Relaxed structures: VTe2

The amount of Sb in VTe2 was varied, by putting it in place of one Te atom (site 1 of 4) in cells of 36 and 12 atoms. In each cell the atoms and the lattice relaxed.

VTe2 (P-6m2), spin-polarized, relaxed in rVV10:
{"group": "P-6m2", "cell": {"a": 3.672, "c": 27.129}, "sites": [["Te", "2g", 0, 0, 0.4358], ["Te", "2h", "1/3", "2/3", 0.064], ["Te", "2i", "2/3", "1/3", 0.1852], ["Te", "2i", "2/3", "1/3", 0.3133], ["V", "1a", 0, 0, 0], ["V", "1d", "1/3", "2/3", 0.5], ["V", "2g", 0, 0, 0.2489]]}

Sb substituting for Te (site 1 of 4) in VTe2 (P-6m2), 4.17% Sb, spin-polarized, relaxed in rVV10:
{"group": "P31m", "cell": {"a": 6.375, "c": 27.036}, "sites": [["Sb", "1a", 0, 0, 0.4425], ["Te", "1a", 0, 0, 0.5523], ["Te", "2b", "1/3", "2/3", 0.432], ["Te", "2b", "1/3", "2/3", 0.5665], ["Te", "3c", 0, 0.3332, 0.0647], ["Te", "3c", 0, 0.3333, 0.9362], ["Te", "3c", 0, 0.6653, 0.1866], ["Te", "3c", 0, 0.6658, 0.8142], ["Te", "3c", 0, 0.6695, 0.6858], ["Te", "3c", 0, 0.6709, 0.3149], ["V", "1a", 0, 0, 0.0004], ["V", "1a", 0, 0, 0.2493], ["V", "1a", 0, 0, 0.7512], ["V", "2b", "1/3", "2/3", 0.0004], ["V", "2b", "1/3", "2/3", 0.2509], ["V", "2b", "1/3", "2/3", 0.7501], ["V", "3c", 0, 0.3698, 0.499]]}

Sb substituting for Te (site 1 of 4) in VTe2 (P-6m2), 12.5% Sb, spin-polarized, relaxed in rVV10:
12
Lattice="3.6582 0 0 -1.8291 3.1681 0 0 0 27.0563" pbc="T T T"
V 0 0 0.019
Te 0 2.112 1.761
Te 1.829 1.056 5.055
V 0 0 6.778
Te 1.829 1.056 8.532
Sb 0 0 11.659
V 0 2.112 13.549
Te 0 0 15.25
Te 1.829 1.056 18.545
V 0 0 20.296
Te 1.829 1.056 22.029
Te 0 2.112 25.335
